Relaxed structures: Cu2ZnSnS3Se

In Cu2ZnSnS3Se, every Cu atom was replaced by Li, Ag or Au. Each began in the structure of Cu2ZnSnS3Se, and the atoms and the lattice relaxed within its symmetry.

Cu2ZnSnS3Se (P1), relaxed in HSEsol (our DFT code):
8
Lattice="-5.4537 0.0032 0.0036 -0.0152 5.4485 0.0043 2.7441 -2.7267 -5.4473" pbc="T T T"
Zn 0.098 0.106 -5.425
Se -1.256 -1.405 -4.086
S 1.378 1.484 -4.057
Sn -2.695 0.083 -2.664
Cu 0.116 2.717 -2.592
S -1.273 1.452 -1.27
S -4.097 4.124 -1.264
Cu -0.031 -0.01 -0.021

Cu2ZnSnS3Se (P1), relaxed in AM05 (SIESTA):
8
Lattice="-5.471 -0.0015 0.0012 -0.0105 5.4615 0.0002 2.748 -2.7267 -5.4827" pbc="T T T"
Zn 0.105 0.12 -5.47
Se -1.236 -1.446 -4.14
S 1.352 1.541 -4.113
Sn -2.711 0.09 -2.683
Cu 0.127 2.715 -2.596
S -1.228 1.48 -1.256
S -4.15 4.103 -1.254
Cu -0.057 5.439 -0.029

Li2ZnSnS3Se (P1), relaxed in PBEsol (our DFT code):
8
Lattice="-5.7089 -0.0069 0.0227 -0.0056 5.636 -0.003 2.8865 -2.8082 -5.4151" pbc="T T T"
Zn 0.12 0.109 -5.383
Se -1.311 -1.368 -4.074
S 1.461 1.449 -4.043
Sn -2.806 0.078 -2.644
Li 0.128 2.819 -2.564
S -1.437 1.501 -1.249
S -4.155 4.281 -1.234
Li -0.03 -0.011 -0.024

Li2ZnSnS3Se (P1), relaxed in HSE06 (our DFT code):
8
Lattice="-5.7374 -0.0053 0.021 -0.0074 5.682 -0.0003 2.8999 -2.8345 -5.47" pbc="T T T"
Zn 0.118 0.106 -5.438
Se -1.336 -1.362 -4.095
S 1.486 1.444 -4.067
Sn -2.824 0.079 -2.666
Li 0.125 2.84 -2.6
S -1.454 1.494 -1.278
S -4.172 4.33 -1.265
Li -0.024 -0.008 -0.017

Li2ZnSnS3Se (P1), relaxed in HSEsol (our DFT code):
8
Lattice="-5.6895 -0.0057 0.0215 -0.0068 5.625 -0.0013 2.8762 -2.8049 -5.4073" pbc="T T T"
Zn 0.118 0.106 -5.374
Se -1.318 -1.355 -4.054
S 1.468 1.436 -4.026
Sn -2.799 0.078 -2.638
Li 0.124 2.813 -2.566
S -1.439 1.486 -1.258
S -4.139 4.281 -1.244
Li -0.025 -0.008 -0.02

Li2ZnSnS3Se (P1), relaxed in AM05 (SIESTA):
8
Lattice="-5.7688 -0.007 0.0288 -0.0057 5.6943 -0.0033 2.9223 -2.837 -5.4571" pbc="T T T"
Zn 0.134 0.112 -5.427
Se -1.317 -1.366 -4.108
S 1.475 1.458 -4.081
Sn -2.838 0.079 -2.658
Li 0.124 2.845 -2.587
S -1.46 1.518 -1.247
S -4.188 4.318 -1.233
Li -0.029 5.682 -0.022

Ag2ZnSnS3Se (P1), relaxed in r2SCAN (our DFT code):
8
Lattice="-5.9242 -0.0016 0.0265 -0.0114 5.833 0.0005 3.0011 -2.9128 -5.5147" pbc="T T T"
Zn 0.125 0.104 -5.475
Se -1.359 -1.314 -4.132
S 1.518 1.385 -4.105
Sn -2.906 0.079 -2.687
Ag 0.14 2.922 -2.597
S -1.597 1.569 -1.286
S -4.211 4.436 -1.251
Ag -0.041 -0.019 -0.048

Ag2ZnSnS3Se (P1), relaxed in PBEsol (our DFT code):
8
Lattice="-5.8155 -0.0008 0.023 -0.012 5.7413 0.003 2.943 -2.8698 -5.5344" pbc="T T T"
Zn 0.119 0.104 -5.497
Se -1.323 -1.335 -4.153
S 1.478 1.4 -4.129
Sn -2.856 0.077 -2.698
Ag 0.141 2.868 -2.611
S -1.529 1.555 -1.283
S -4.181 4.354 -1.248
Ag -0.042 -0.013 -0.042

Ag2ZnSnS3Se (P1), relaxed in HSE06 (our DFT code):
8
Lattice="-5.933 -0.002 0.0247 -0.0111 5.8663 0.0017 3.0035 -2.9304 -5.5495" pbc="T T T"
Zn 0.126 0.105 -5.516
Se -1.373 -1.304 -4.147
S 1.534 1.378 -4.122
Sn -2.916 0.078 -2.699
Ag 0.128 2.937 -2.633
S -1.608 1.556 -1.301
S -4.214 4.468 -1.275
Ag -0.027 -0.009 -0.025

Ag2ZnSnS3Se (P1), relaxed in HSEsol (our DFT code):
8
Lattice="-5.8411 -0.0008 0.0235 -0.012 5.771 0.0018 2.9566 -2.8835 -5.4975" pbc="T T T"
Zn 0.122 0.104 -5.464
Se -1.344 -1.305 -4.114
S 1.501 1.376 -4.088
Sn -2.87 0.077 -2.678
Ag 0.13 2.888 -2.603
S -1.565 1.541 -1.285
S -4.169 4.39 -1.257
Ag -0.031 -0.011 -0.03

Ag2ZnSnS3Se (P1), relaxed in AM05 (SIESTA):
8
Lattice="-5.9002 -0.0032 0.0315 -0.0098 5.7544 -0.0066 2.9927 -2.866 -5.5319" pbc="T T T"
Zn 0.142 0.118 -5.482
Se -1.337 -1.335 -4.17
S 1.495 1.438 -4.129
Sn -2.895 0.087 -2.705
Ag 0.127 2.888 -2.576
S -1.549 1.561 -1.266
S -4.215 4.356 -1.246
Ag -0.054 5.704 -0.088

Au2ZnSnS3Se (P1), relaxed in PBEsol (our DFT code):
8
Lattice="-5.7805 -0.0002 0.0357 -0.0125 5.8272 -0.0003 2.9324 -2.9094 -5.33" pbc="T T T"
Au 2.2 -2.78 -5.252
Se -1.309 -1.57 -3.981
S 1.449 1.196 -3.999
Au 0.91 2.988 -2.566
Sn -2.667 -0.002 -2.519
S -1.424 1.801 -1.419
S -4.246 4.644 -1.013
Zn -3.029 2.882 -0.077

Au2ZnSnS3Se (P1), relaxed in HSE06 (our DFT code):
8
Lattice="-6.0565 0.0137 -0.024 -0.027 5.8986 0.0043 3.024 -2.9563 -5.4372" pbc="T T T"
Au 2.063 -2.875 -5.41
Se -1.469 -1.476 -4.097
S 1.493 1.186 -4.034
Sn -2.849 0.033 -2.668
Au 1.141 2.995 -2.579
S -1.618 1.754 -1.459
S -4.354 4.706 -1.129
Zn -3.152 2.95 -0.058

Au2ZnSnS3Se (P1), relaxed in AM05 (SIESTA):
8
Lattice="-5.7889 -0.0057 0.0519 -0.0072 5.8738 0.0083 2.9482 -2.9379 -5.3173" pbc="T T T"
Au 2.205 -2.796 -5.221
Se -1.291 -1.61 -3.969
S 1.44 1.175 -3.988
Sn -2.653 -0.011 -2.495
Au 0.94 3.003 -2.524
S -1.409 1.839 -1.432
S -4.253 4.703 -0.958
Zn -3.044 2.891 -0.105
